Nb2NiPt (C2/m)

Nb2NiPt was modelled from NbPt (Pmma) by replacing 50% of the Pt by Ni in an ordered pattern.

Method
r2SCAN: meta-GGA DFT (VASP), gave the structure
PBEsol: plane-wave DFT (VASP), relaxed for itself
PET-OMat-S: machine-learned potential, relaxed for itself

Computing times, on virtual CPUs of a shared AMD EPYC server
Method | k-points | One run
r2SCAN (VASP) | 9×9×9 | not given
r2SCAN (GPAW) | 9×9×9 | 7.6 min on 8 CPUs
PBEsol (VASP) | 9×9×9 | not given
PET-OMat-S | n/a | under 1 s on 1 CPU
One run is the wall time to compute the 8-atom cell from scratch, at fixed geometry with those k-points, plus any analysis of its bands, orbitals and charges, which differs between methods.

A machine-learned potential finds that this structure, once disturbed, distorts and gains at least 8 meV per atom. The properties listed below are for a state with no moment on Ni. The density of states is a broadened average over interpolated bands, and can be 20% or more from the value at the Fermi level itself.

Properties
Property | Method and value
Formation energy (eV/atom) | r2SCAN gives −0.398, PBEsol gives −0.402, PET-OMat-S gives −0.374
Volume per atom (Å³) | r2SCAN gives 15.25, PBEsol gives 14.94, PET-OMat-S gives 15.59
Bulk modulus (GPa) | PET-OMat-S gives 204
Density of states within 0.4 eV of E_F (states/eV per atom) | r2SCAN gives 0.90, PBEsol gives 0.92

It has no band gap in r2SCAN, and the states at the Fermi level are mainly Nb d and Ni d.

Stability
At 0 K, PET-OMat-S finds no imaginary vibration in a supercell of 64 atoms.

Structure
The crystal is monoclinic (C2/m). Its primitive cell in extended XYZ format, in Å:
8
Lattice="-4.5437 2.7231 -0.0205 4.5437 2.7231 0.0205 -0.0224 -2.7231 -4.9296" pbc="T T T"
Nb -1.173 0.004 -4.03
Nb 3.37 -0.004 -4.009
Nb 1.151 2.728 -0.9
Nb -3.393 2.719 -0.92
Ni -1.162 1.362 -1.637
Ni -3.404 1.362 -3.314
Pt 3.451 1.362 -1.618
Pt 1.07 1.362 -3.291